Relaxed structures: Ta5Nb

A uniaxial stress strained Ta5Nb along [001]. Positive strain is tensile. Indices refer to the conventional cell of the ordered crystal (P2/m). On the cubic axes of the simpler crystal in which Nb and Ta aren't told apart, [001] is of the type <211>. The atoms and the rest of the lattice relaxed, so that the only stress is the imposed one.

Ta5Nb (P2/m), -2.4% uniaxial strain along [001], relaxed in PBEsol:
{"group": "P2/m", "cell": {"a": 2.859, "b": 4.685, "c": 7.854, "beta": 90.06}, "sites": [["Nb", "1a", 0, 0, 0], ["Ta", "1f", 0, 0.5, 0.5], ["Ta", "2m", 0.3248, 0, 0.667], ["Ta", "2n", 0.3204, 0.5, 0.1667]]}

Ta5Nb (P2/m), -1.2% uniaxial strain along [001], relaxed in PBEsol:
{"group": "P2/m", "cell": {"a": 2.845, "b": 4.664, "c": 7.95, "beta": 90.02}, "sites": [["Nb", "1a", 0, 0, 0], ["Ta", "1f", 0, 0.5, 0.5], ["Ta", "2m", 0.3258, 0, 0.3333], ["Ta", "2n", 0.3198, 0.5, 0.8333]]}

Ta5Nb (P2/m), +1.2% uniaxial strain along [001], relaxed in PBEsol:
{"group": "P2/m", "cell": {"a": 2.827, "b": 4.617, "c": 8.143, "beta": 90.08}, "sites": [["Nb", "1a", 0, 0, 0], ["Ta", "1f", 0, 0.5, 0.5], ["Ta", "2m", 0.3274, 0, 0.3338], ["Ta", "2n", 0.3176, 0.5, 0.8333]]}

Ta5Nb (P2/m), +2.4% uniaxial strain along [001], relaxed in PBEsol:
{"group": "P2/m", "cell": {"a": 2.82, "b": 4.592, "c": 8.24, "beta": 90.07}, "sites": [["Nb", "1a", 0, 0, 0], ["Ta", "1f", 0, 0.5, 0.5], ["Ta", "2m", 0.3283, 0, 0.3342], ["Ta", "2n", 0.3161, 0.5, 0.8332]]}

Ta5Nb (P2/m), +2.4% uniaxial strain along [001], other dimensions held, relaxed in PBEsol:
{"group": "P2/m", "cell": {"a": 2.835, "b": 4.641, "c": 8.24, "beta": 90.04}, "sites": [["Nb", "1a", 0, 0, 0], ["Ta", "1f", 0, 0.5, 0.5], ["Ta", "2m", 0.3278, 0, 0.3341], ["Ta", "2n", 0.3168, 0.5, 0.8331]]}
